Ga6AlP4As3 (R3m)

Ga6AlP4As3 was modelled from In6AlP4As3 (R3m; itself made from InP by substitution) by replacing In by Ga.

Structure relaxed by PBEsol in the program VASP. Relaxed separately: the machine-learned potential MACE-MPA-0.

Computing times, on virtual CPUs of a shared server
Method | k-points | One run
PBEsol (VASP) | 10×10×10 | 2.3 min on 16 CPUs
MACE-MPA-0 | n/a | under 1 s on 1 CPU
One run is the wall time to compute the 14-atom cell from scratch, at fixed geometry with those k-points, plus any analysis of its bands, orbitals and charges, which differs between methods.

The formation energy's elemental references include orthorhombic P.

The crystal is trigonal (R3m). Its primitive cell in extended XYZ format, in Å:
14
Lattice="0 -3.3904 -1.9574 0 3.3904 -1.9574 22.3815 1.1301 1.9574" pbc="T T T"
Al 3.225 1.13 -1.957
P 16.822 0 0
P 7.107 0 0
P 3.983 -1.13 -1.957
P 0.856 1.13 -1.957
As 20.034 1.13 -1.957
As 13.619 2.26 0
As 10.32 1.13 -1.957
Ga 0.099 0 0
Ga 19.176 0 0
Ga 16.069 2.26 0
Ga 12.763 1.13 -1.957
Ga 9.461 0 0
Ga 6.349 -1.13 -1.957

Al has 4 P at 2.37 to 2.38 Å.

Property | Method and value
Band gap (eV) | PBEsol gives 0.97
Formation energy (eV/atom) | PBEsol gives −0.381, MACE-MPA-0 gives −0.420
Volume per atom (Å³) | PBEsol gives 21.22, MACE-MPA-0 gives 21.98
Bulk modulus (GPa) | MACE-MPA-0 gives 78
Harmonic-mean electron mass (m_e) | PBEsol gives 0.099
Harmonic-mean hole mass (m_e) | PBEsol gives 0.18

In PBEsol the gap is direct; the valence edge is mainly As p; the conduction edge is mainly Ga s and P s.

At 0 K, MACE-MPA-0 finds no imaginary vibration in a supercell of 56 atoms.